Relaxed structures: Co2AgSn4

Films of Co2AgSn4 with (10-11) faces were cut to different thicknesses. Each has the bulk's composition, and bare surfaces. Indices refer to the conventional cell of the ordered crystal (R-3m). The in-plane lattice was held at the bulk's, and all atoms relaxed.

The (10-11) surface of Co2AgSn4 (R-3m), 3.6 Å film, relaxed in r2SCAN:
7
Lattice="9.3953 0.0005 0 -0.9256 4.066 0 0 0 15.7879" pbc="T T F"
Sn 3.435 0.782 6.952
Sn 6.397 3.595 7.084
Co 5.75 1.309 7.678
Ag 8.47 1.928 7.894
Co 1.794 2.547 8.11
Sn 1.147 0.261 8.704
Sn 4.109 3.074 8.836

The (10-11) surface of Co2AgSn4 (R-3m), 3.6 Å film, relaxed in PBEsol:
7
Lattice="9.3263 -0.0001 0 -0.9191 4.0373 0 0 0 15.7879" pbc="T T F"
Sn 3.436 0.782 6.909
Sn 6.355 3.57 7.132
Co 5.706 1.299 7.758
Ag 8.407 1.914 7.894
Co 1.782 2.529 8.03
Sn 1.133 0.258 8.656
Sn 4.052 3.046 8.879

The (10-11) surface of Co2AgSn4 (R-3m), 7.1 Å film, relaxed in r2SCAN:
14
Lattice="9.3953 0.0005 0 -0.9256 4.066 0 0 0 19.3426" pbc="T T F"
Sn 6.548 3.629 6.771
Sn 3.51 0.799 6.958
Co 5.975 1.36 7.692
Ag 8.536 1.943 8.07
Co 1.869 2.564 8.133
Sn 4.328 3.124 8.646
Sn 1.164 0.265 9.087
Sn 6.38 1.452 10.255
Sn 2.29 2.66 10.697
Co 4.749 3.219 11.209
Ag 7.477 3.841 11.273
Co 1.569 0.357 11.651
Sn 4.033 0.918 12.385
Sn 0.07 2.154 12.572

The (10-11) surface of Co2AgSn4 (R-3m), 7.1 Å film, relaxed in PBEsol:
14
Lattice="9.3263 -0.0001 0 -0.9191 4.0373 0 0 0 19.3426" pbc="T T F"
Sn 6.535 3.611 6.809
Sn 3.463 0.788 6.972
Co 5.926 1.349 7.699
Ag 8.47 1.928 8.082
Co 1.84 2.542 8.131
Sn 4.292 3.1 8.654
Sn 1.127 0.257 9.092
Sn 6.361 1.448 10.25
Sn 2.277 2.642 10.689
Co 4.729 3.2 11.211
Ag 7.425 3.814 11.26
Co 1.562 0.356 11.644
Sn 4.025 0.916 12.37
Sn 0.034 2.131 12.534

The (10-11) surface of Co2AgSn4 (R-3m), 10.7 Å film, relaxed in r2SCAN:
21
Lattice="9.3953 0.0005 0 -0.9256 4.066 0 0 0 22.8974" pbc="T T F"
Sn 6.566 3.633 6.736
Sn 3.482 0.793 6.999
Co 5.973 1.36 7.61
Ag 8.58 1.953 7.973
Co 1.855 2.561 8.193
Sn 4.356 3.13 8.638
Sn 1.161 0.264 9.111
Sn 6.557 1.493 10.127
Sn 2.319 2.666 10.724
Co 4.919 3.258 11.198
Ag 7.544 3.856 11.449
Co 1.699 0.387 11.7
Sn 4.299 0.979 12.174
Sn 0.061 2.152 12.771
Sn 5.457 3.381 13.786
Sn 2.262 0.515 14.26
Co 4.763 1.084 14.705
Ag 7.433 1.692 14.924
Co 0.644 2.285 15.288
Sn 3.136 2.852 15.898
Sn 0.052 0.012 16.162

The (10-11) surface of Co2AgSn4 (R-3m), 10.7 Å film, relaxed in PBEsol:
21
Lattice="9.3263 -0.0001 0 -0.9191 4.0373 0 0 0 22.8974" pbc="T T F"
Sn 6.521 3.608 6.768
Sn 3.397 0.773 7.051
Co 5.892 1.341 7.622
Ag 8.495 1.934 7.96
Co 1.795 2.532 8.224
Sn 4.301 3.103 8.662
Sn 1.06 0.241 9.153
Sn 6.553 1.492 10.12
Sn 2.292 2.645 10.738
Co 4.891 3.237 11.192
Ag 7.488 3.828 11.449
Co 1.678 0.382 11.706
Sn 4.278 0.974 12.159
Sn 0.016 2.127 12.778
Sn 5.509 3.377 13.744
Sn 2.268 0.516 14.235
Co 4.774 1.087 14.673
Ag 7.4 1.685 14.938
Co 0.677 2.277 15.275
Sn 3.172 2.845 15.847
Sn 0.048 0.011 16.129
